CuPbP2 (I-42d)

CuPbP2 was built from CuSnP2 (I-42d; itself made from ZnSnP2 by substitution) by replacing Sn by Pb.

We optimised the atoms and lattice with plane-wave PBE in GPAW, keeping the symmetry. For comparison we relaxed it with the machine-learned potential PET-OMat-S.

Computing times, on virtual CPUs of a shared server
Method | k-points | One run
PBE (GPAW) | 10×10×10 | 2.8 min on 8 CPUs
r2SCAN (VASP) | 10×10×10 | not given
PET-OMat-S | n/a | under 1 s on 1 CPU
One run is the wall time to compute the 8-atom cell from scratch, at fixed geometry with those k-points, plus any analysis of its bands, orbitals and charges, which differs between methods.

The density of states is a broadened average over interpolated bands, and can be 20% or more from the value at the Fermi level itself. The formation energy's elemental references include orthorhombic P.

The crystal is tetragonal (I-42d). Its primitive cell in fractional coordinates:
a, b, c = 7.003, 7.003, 7.003 Å; α, β, γ = 132.42°, 132.42°, 69.57°
P 0.375 0.3153 0.4403
P 0.6847 0.125 0.0597
P 0.0653 0.625 0.9403
P 0.875 0.9347 0.5597
Cu 0.75 0.25 0.5
Cu 0 0 0
Pb 0.25 0.75 0.5
Pb 0.5 0.5 0

Property | PBE | PET-OMat-S
Formation energy (eV/atom) | 0.126 | 0.139
Volume per atom (Å³) | 22.95 | 22.84
Bulk modulus (GPa) | n/a | 63
Density of states at E_F (states/eV per atom) | 0.51 | n/a

It has no band gap in PBE, and the states at the Fermi level are mainly P p and Cu d.

At 0 K, PET-OMat-S finds no imaginary vibration in a supercell of 64 atoms. In PBE it is unstable against its elements.